Relaxed structures: LuAsO4

In LuAsO4, one As atom in 8 was replaced by P, Ge or Mo. All runs used one cell of 48 atoms, in which the atoms and the lattice relaxed.

LuAsO4 (I41/amd), relaxed in PBEsol:
{"group": "I4_1/amd", "origin": 2, "cell": {"a": 6.956, "c": 6.222}, "sites": [["As", "4a", 0, 0.25, 0.875], ["Lu", "4b", 0, 0.25, 0.375], ["O", "16h", 0, 0.0667, 0.695]]}

P substituting for As in LuAsO4 (I41/amd), 1 in 8, relaxed in PBEsol:
{"group": "I-42m", "cell": {"a": 9.81, "c": 12.373}, "sites": [["As", "2b", 0, 0, 0.5], ["As", "4d", 0, 0.5, 0.25], ["As", "8i", 0.2489, 0.2489, 0.3733], ["Lu", "4c", 0, 0.5, 0], ["Lu", "4e", 0, 0, 0.2464], ["Lu", "8i", 0.2483, 0.2483, 0.1225], ["O", "8i", 0.087, 0.087, 0.0793], ["O", "8i", 0.0918, 0.0918, 0.5908], ["O", "8i", 0.1575, 0.1575, 0.282], ["O", "8i", 0.1588, 0.1588, 0.7839], ["O", "16j", 0.0901, 0.4062, 0.1598], ["O", "16j", 0.1563, 0.34, 0.4636], ["P", "2a", 0, 0, 0]]}

P substituting for As in LuAsO4 (I41/amd), 1 in 8, relaxed in r2SCAN:
{"group": "I-42m", "cell": {"a": 9.813, "c": 12.398}, "sites": [["As", "2b", 0, 0, 0.5], ["As", "4d", 0, 0.5, 0.25], ["As", "8i", 0.249, 0.249, 0.3733], ["Lu", "4c", 0, 0.5, 0], ["Lu", "4e", 0, 0, 0.2465], ["Lu", "8i", 0.2483, 0.2483, 0.1225], ["O", "8i", 0.0867, 0.0867, 0.0784], ["O", "8i", 0.0917, 0.0917, 0.5894], ["O", "8i", 0.1577, 0.1577, 0.2833], ["O", "8i", 0.1589, 0.1589, 0.7852], ["O", "16j", 0.0901, 0.4065, 0.161], ["O", "16j", 0.1566, 0.34, 0.4623], ["P", "2a", 0, 0, 0]]}

Ge substituting for As in LuAsO4 (I41/amd), 1 in 8, spin-polarized, relaxed in PBEsol:
{"group": "I-42m", "cell": {"a": 9.841, "c": 12.477}, "sites": [["As", "2b", 0, 0, 0.5], ["As", "4d", 0, 0.5, 0.25], ["As", "8i", 0.2494, 0.2494, 0.8768], ["Ge", "2a", 0, 0, 0], ["Lu", "4c", 0, 0.5, 0], ["Lu", "4e", 0, 0, 0.2493], ["Lu", "8i", 0.2492, 0.2492, 0.1266], ["O", "8i", 0.0918, 0.0918, 0.5897], ["O", "8i", 0.0936, 0.0936, 0.0945], ["O", "8i", 0.1582, 0.1582, 0.7862], ["O", "8i", 0.1588, 0.1588, 0.2876], ["O", "16j", 0.0907, 0.4076, 0.6603], ["O", "16j", 0.1573, 0.3408, 0.9662]]}

Ge substituting for As in LuAsO4 (I41/amd), 1 in 8, spin-polarized, relaxed in r2SCAN:
{"group": "I-42m", "cell": {"a": 9.847, "c": 12.498}, "sites": [["As", "2b", 0, 0, 0.5], ["As", "4d", 0, 0.5, 0.25], ["As", "8i", 0.2495, 0.2495, 0.8767], ["Ge", "2a", 0, 0, 0], ["Lu", "4c", 0, 0.5, 0], ["Lu", "4e", 0, 0, 0.2497], ["Lu", "8i", 0.2498, 0.2498, 0.1266], ["O", "8i", 0.0916, 0.0916, 0.5885], ["O", "8i", 0.0935, 0.0935, 0.0931], ["O", "8i", 0.1582, 0.1582, 0.7876], ["O", "8i", 0.159, 0.159, 0.2886], ["O", "16j", 0.0906, 0.4079, 0.6616], ["O", "16j", 0.1576, 0.3408, 0.9649]]}

Mo substituting for As in LuAsO4 (I41/amd), 1 in 8, spin-polarized, relaxed in PBEsol:
{"group": "I-42m", "cell": {"a": 9.858, "c": 12.519}, "sites": [["As", "2b", 0, 0, 0.5], ["As", "4d", 0, 0.5, 0.25], ["As", "8i", 0.2489, 0.2489, 0.878], ["Lu", "4c", 0, 0.5, 0], ["Lu", "4e", 0, 0, 0.2524], ["Lu", "8i", 0.2487, 0.2487, 0.6291], ["Mo", "2a", 0, 0, 0], ["O", "8i", 0.0915, 0.0915, 0.5895], ["O", "8i", 0.0957, 0.0957, 0.0987], ["O", "8i", 0.1576, 0.1576, 0.7875], ["O", "8i", 0.1593, 0.1593, 0.2893], ["O", "16j", 0.0893, 0.4066, 0.6604], ["O", "16j", 0.1561, 0.339, 0.9674]]}

Mo substituting for As in LuAsO4 (I41/amd), 1 in 8, spin-polarized, relaxed in r2SCAN:
{"group": "I-42m", "cell": {"a": 9.86, "c": 12.555}, "sites": [["As", "2b", 0, 0, 0.5], ["As", "4d", 0, 0.5, 0.25], ["As", "8i", 0.2488, 0.2488, 0.878], ["Lu", "4c", 0, 0.5, 0], ["Lu", "4e", 0, 0, 0.2529], ["Lu", "8i", 0.2488, 0.2488, 0.6292], ["Mo", "2a", 0, 0, 0], ["O", "8i", 0.0914, 0.0914, 0.588], ["O", "8i", 0.0956, 0.0956, 0.0988], ["O", "8i", 0.1579, 0.1579, 0.7885], ["O", "8i", 0.1594, 0.1594, 0.291], ["O", "16j", 0.0889, 0.4066, 0.6617], ["O", "16j", 0.1559, 0.3385, 0.9661]]}
